Relaxed structures: Zr6IrCu5

Films of Zr6IrCu5 with (010) faces were cut to different thicknesses. Each has the bulk's composition, and bare surfaces. Indices refer to the conventional cell of the ordered crystal (Cmmm). On the cubic axes of the simpler crystal in which Cu and Ir aren't told apart, (010) is of the type {110}. The in-plane lattice was held at the bulk's, and all atoms relaxed.

Zr6IrCu5 (Cmmm), relaxed in PBEsol:
{"group": "Cmmm", "cell": {"a": 4.547, "b": 13.625, "c": 6.552}, "sites": [["Cu", "2c", 0, 0.5, 0.5], ["Cu", "4i", 0, 0.1736, 0], ["Cu", "4j", 0, 0.1653, 0.5], ["Ir", "2b", 0, 0.5, 0], ["Zr", "4k", 0, 0, 0.2493], ["Zr", "8n", 0, 0.3346, 0.2506]]}

The (010) surface of Zr6IrCu5 (Cmmm), 6.8 Å film, relaxed in r2SCAN:
12
Lattice="6.5938 0 0 0 4.5889 0 0 0 17.73" pbc="T T F"
Zr 1.61 0 6.607
Zr 4.983 0 6.607
Cu 0 2.294 6.595
Cu 3.297 2.294 6.802
Ir 0 0 8.865
Cu 3.297 0 8.865
Zr 1.633 2.294 8.865
Zr 4.961 2.294 8.865
Cu 3.297 2.294 10.928
Zr 1.61 0 11.123
Zr 4.983 0 11.123
Cu 0 2.294 11.135

The (010) surface of Zr6IrCu5 (Cmmm), 6.8 Å film, relaxed in PBEsol:
12
Lattice="6.5515 0 0 0 4.5469 0 0 0 17.73" pbc="T T F"
Zr 1.598 0 6.645
Zr 4.953 0 6.645
Cu 0 2.273 6.585
Cu 3.276 2.273 6.803
Ir 0 0 8.865
Cu 3.276 0 8.865
Zr 1.618 2.273 8.865
Zr 4.934 2.273 8.865
Cu 3.276 2.273 10.927
Zr 1.598 0 11.085
Zr 4.953 0 11.085
Cu 0 2.273 11.145

The (010) surface of Zr6IrCu5 (Cmmm), 13.6 Å film, relaxed in r2SCAN:
24
Lattice="6.5938 0 0 0 4.5889 0 0 0 24.5422" pbc="T T F"
Zr 1.614 0 6.433
Zr 4.98 0 6.433
Cu 0 2.294 6.629
Cu 3.297 2.294 6.784
Ir 0 0 8.561
Cu 3.297 0 8.558
Zr 1.64 2.294 8.879
Zr 4.953 2.294 8.879
Zr 1.661 0 11.027
Zr 4.932 0 11.027
Cu 3.297 2.294 11.349
Cu 0 2.294 11.404
Cu 0 0 13.139
Cu 3.297 0 13.193
Zr 1.661 2.294 13.515
Zr 4.932 2.294 13.515
Zr 1.64 0 15.663
Zr 4.953 0 15.663
Ir 0 2.294 15.982
Cu 3.297 2.294 15.984
Cu 3.297 0 17.758
Cu 0 0 17.914
Zr 1.614 2.294 18.109
Zr 4.98 2.294 18.109

The (010) surface of Zr6IrCu5 (Cmmm), 13.6 Å film, relaxed in PBEsol:
24
Lattice="6.5515 0 0 0 4.5469 0 0 0 24.5422" pbc="T T F"
Zr 1.604 0 6.516
Zr 4.948 0 6.516
Cu 0 2.273 6.696
Cu 3.276 2.273 6.837
Cu 3.276 0 8.615
Ir 0 0 8.654
Zr 1.635 2.273 8.925
Zr 4.916 2.273 8.925
Zr 1.648 0 11.038
Zr 4.903 0 11.038
Cu 0 2.273 11.389
Cu 3.276 2.273 11.352
Cu 0 0 13.153
Cu 3.276 0 13.19
Zr 1.648 2.273 13.504
Zr 4.903 2.273 13.504
Zr 1.635 0 15.617
Zr 4.916 0 15.617
Ir 0 2.273 15.889
Cu 3.276 2.273 15.927
Cu 3.276 0 17.705
Cu 0 0 17.847
Zr 1.604 2.273 18.026
Zr 4.948 2.273 18.026

The (010) surface of Zr6IrCu5 (Cmmm), 20.4 Å film, relaxed in r2SCAN:
36
Lattice="6.5938 0 0 0 4.5889 0 0 0 31.3545" pbc="T T F"
Zr 1.611 0 6.417
Zr 4.983 0 6.417
Cu 0 2.294 6.593
Cu 3.297 2.294 6.742
Cu 3.297 0 8.543
Ir 0 0 8.575
Zr 1.645 2.294 8.84
Zr 4.949 2.294 8.84
Zr 1.657 0 10.996
Zr 4.937 0 10.996
Cu 3.297 2.294 11.247
Cu 0 2.294 11.319
Cu 0 0 13.192
Cu 3.297 0 13.237
Zr 1.656 2.294 13.422
Zr 4.937 2.294 13.422
Zr 1.652 0 15.677
Zr 4.942 0 15.677
Ir 0 2.294 15.677
Cu 3.297 2.294 15.677
Zr 1.656 2.294 17.932
Zr 4.937 2.294 17.932
Cu 3.297 0 18.117
Cu 0 0 18.163
Cu 0 2.294 20.035
Cu 3.297 2.294 20.108
Zr 1.657 0 20.359
Zr 4.937 0 20.359
Zr 1.645 2.294 22.514
Zr 4.949 2.294 22.514
Ir 0 0 22.78
Cu 3.297 0 22.812
Cu 3.297 2.294 24.613
Cu 0 2.294 24.762
Zr 1.611 0 24.937
Zr 4.983 0 24.937

The (010) surface of Zr6IrCu5 (Cmmm), 20.4 Å film, relaxed in PBEsol:
36
Lattice="6.5515 0 0 0 4.5469 0 0 0 31.3545" pbc="T T F"
Zr 1.603 0 6.535
Zr 4.948 0 6.535
Cu 0 2.273 6.689
Cu 3.276 2.273 6.83
Cu 3.276 0 8.64
Ir 0 0 8.687
Zr 1.636 2.273 8.921
Zr 4.915 2.273 8.921
Zr 1.645 0 11.048
Zr 4.907 0 11.048
Cu 0 2.273 11.339
Cu 3.276 2.273 11.283
Cu 0 0 13.248
Cu 3.276 0 13.283
Zr 1.644 2.273 13.444
Zr 4.907 2.273 13.444
Zr 1.642 0 15.677
Zr 4.909 0 15.677
Ir 0 2.273 15.677
Cu 3.276 2.273 15.677
Zr 1.644 2.273 17.911
Zr 4.907 2.273 17.911
Cu 0 0 18.106
Cu 3.276 0 18.072
Cu 0 2.273 20.015
Cu 3.276 2.273 20.072
Zr 1.645 0 20.306
Zr 4.907 0 20.306
Zr 1.636 2.273 22.433
Zr 4.915 2.273 22.433
Ir 0 0 22.668
Cu 3.276 0 22.715
Cu 3.276 2.273 24.525
Cu 0 2.273 24.666
Zr 1.603 0 24.819
Zr 4.948 0 24.819
